Relaxed structures: WMoN2

The amount of Sb in WMoN2 was varied, by putting it in place of one W atom in cells of 32 and 16 atoms. In each cell the atoms and the lattice relaxed.

Sb substituting for W in WMoN2 (Pmm2), 12.5% Sb, relaxed in PBE (VASP):
{"group": "Fmm2", "cell": {"a": 11.594, "b": 11.757, "c": 10.009}, "sites": [["Mo", "8d", 0.1296, 0, 0.8596], ["Mo", "8d", 0.1392, 0, 0.3743], ["Mo", "16e", 0.1252, 0.2488, 0.8742], ["N", "8c", 0, 0.1225, 0.7903], ["N", "8c", 0, 0.1454, 0.2964], ["N", "16e", 0.126, 0.1241, 0.5444], ["N", "16e", 0.129, 0.1429, 0.0419], ["N", "16e", 0.2494, 0.1305, 0.2892], ["Sb", "4a", 0, 0, 0.1279], ["W", "4a", 0, 0, 0.6243], ["W", "8b", 0.25, 0.25, 0.1253], ["W", "8c", 0, 0.2453, 0.6284], ["W", "8d", 0.2453, 0, 0.6333]]}

Sb substituting for W in WMoN2 (Pmm2), 25% Sb, relaxed in PBE (VASP):
{"group": "Fmm2", "cell": {"a": 5.915, "b": 11.737, "c": 10.081}, "sites": [["Mo", "8c", 0, 0.1241, 0.0067], ["Mo", "8c", 0, 0.1379, 0.4976], ["N", "8b", 0.25, 0.25, 0.0861], ["N", "8d", 0.2143, 0, 0.0807], ["N", "16e", 0.2236, 0.1329, 0.3338], ["Sb", "4a", 0, 0, 0.7396], ["W", "4a", 0, 0, 0.2539], ["W", "8c", 0, 0.2497, 0.7481]]}
